Computed properties of AuAsO2 (P21/m)

AuAsO2 was modelled from AuBiO2 (P21/m) by replacing Bi by As.

How was it computed?
Our DFT code relaxed the cell in PBEsol, with our DFT code's soft PAW datasets, plane waves to 420 eV, Gaussian smearing of 0.02 eV. That geometry also served for the hybrid HSE06 (VASP). A copy was also relaxed with r2SCAN (our DFT code).

Computing times, on virtual CPUs of a shared AMD EPYC server
Method | k-points | One run
PBEsol (our DFT code) | 5×7×5 | 40 s on 1 CPU
r2SCAN (our DFT code) | 5×7×5 | 40 s on 1 CPU
OFR2 (VASP) | 5×7×5 | not given
M06-2X (VASP) | 3×4×3 | not given
HSE06 (VASP) | 3×4×3 | not given
One run is the wall time to compute the 8-atom cell from scratch, at fixed geometry with those k-points, plus any analysis of its bands, orbitals and charges, which differs between methods.

The cell's proportions changed by 33% as it relaxed. A review of the runs doubts the band gap, volume per atom and mean static permittivity from r2SCAN (our DFT code), as this method may have relaxed the cell to another structure than the given one.

What does the calculation predict?
Property | Method and value
Band gap (eV) | PBEsol gives 1.33, HSE06 gives 2.39, r2SCAN gives 1.34
Formation energy (eV/atom) | PBEsol gives −0.612, r2SCAN gives −0.626
Volume per atom (Å³) | PBEsol gives 14.47, r2SCAN gives 15.62
Mean static permittivity | PBEsol gives 28.0, r2SCAN gives 12.7

In PBEsol the gap is indirect; the valence edge is mainly Au d. M06-2X typically makes a semiconductor's gap 2.3 eV too wide. The hybrid M06-2X in the program VASP disagrees on the band gap, giving 5.40 eV. The hybrid HSE06 in our DFT code has no result, as it relaxes the crystal to another structure. The machine-learned potential MACE-MPA-0 has no result, as it relaxes the crystal to another structure.

What is known of its stability?
At 0 K, PBEsol finds no imaginary vibration at the zone centre.

Where are the atoms?
{"space_group": "P21/m (No. 11)", "abc_angstrom": [6.118, 3.061, 6.647], "angles": [90, 111.6, 90], "sites": [["O", "2e", 0.2889, 0.75, 0.3667], ["O", "2e", 0.9193, 0.25, 0.1135], ["Au", "2e", 0.8005, 0.25, 0.3631], ["As", "2e", 0.2375, 0.25, 0.1721]]}